Relaxed structures: YPt5As

In YPt5As, every Pt atom was replaced by Cu, Ag or Au. Each began in the structure of YPt5As, and the atoms and the lattice relaxed within its symmetry.

YCu5As (P4/mmm), unstable to distortion according to a learned potential, relaxed in PBEsol:
{"group": "P4/mmm", "cell": {"a": 4.054, "c": 6.64}, "sites": [["As", "1d", 0.5, 0.5, 0.5], ["Cu", "1c", 0.5, 0.5, 0], ["Cu", "4i", 0, 0.5, 0.294], ["Y", "1a", 0, 0, 0]]}

YAg5As (P4/mmm), relaxed in PBEsol:
{"group": "P4/mmm", "cell": {"a": 4.375, "c": 7.215}, "sites": [["Ag", "1c", 0.5, 0.5, 0], ["Ag", "4i", 0, 0.5, 0.2847], ["As", "1d", 0.5, 0.5, 0.5], ["Y", "1a", 0, 0, 0]]}

YAu5As (P4/mmm), relaxed in PBEsol:
{"group": "P4/mmm", "cell": {"a": 4.27, "c": 7.509}, "sites": [["As", "1d", 0.5, 0.5, 0.5], ["Au", "1c", 0.5, 0.5, 0], ["Au", "4i", 0, 0.5, 0.2759], ["Y", "1a", 0, 0, 0]]}

YAu5As (P4/mmm), held on the lattice of YPt5As, relaxed in r2SCAN:
{"group": "P4/mmm", "cell": {"a": 4.077, "c": 7.168}, "sites": [["As", "1d", 0.5, 0.5, 0.5], ["Au", "1c", 0.5, 0.5, 0], ["Au", "4i", 0, 0.5, 0.2815], ["Y", "1a", 0, 0, 0]]}

YAu5As (P4/mmm), held on the lattice of YPt5As, relaxed in PBEsol:
{"group": "P4/mmm", "cell": {"a": 4.053, "c": 7.109}, "sites": [["As", "1d", 0.5, 0.5, 0.5], ["Au", "1c", 0.5, 0.5, 0], ["Au", "4i", 0, 0.5, 0.2814], ["Y", "1a", 0, 0, 0]]}
